Relaxed structures: TaTiCN

In TaTiCN, every Ti atom was replaced by V, Cr, Zr or Ru. Each began in the structure of TaTiCN, and the atoms and the lattice relaxed within its symmetry.

TaRuCN (R3m), held on the lattice of TaTiCN, relaxed in PBEsol (Quantum ESPRESSO):
{"group": "R3m", "cell": {"a": 3.065, "c": 15.053}, "sites": [["C", "3a", 0, 0, 0.9916], ["N", "3a", 0, 0, 0.4902], ["Ru", "3a", 0, 0, 0.2711], ["Ta", "3a", 0, 0, 0.7471]]}
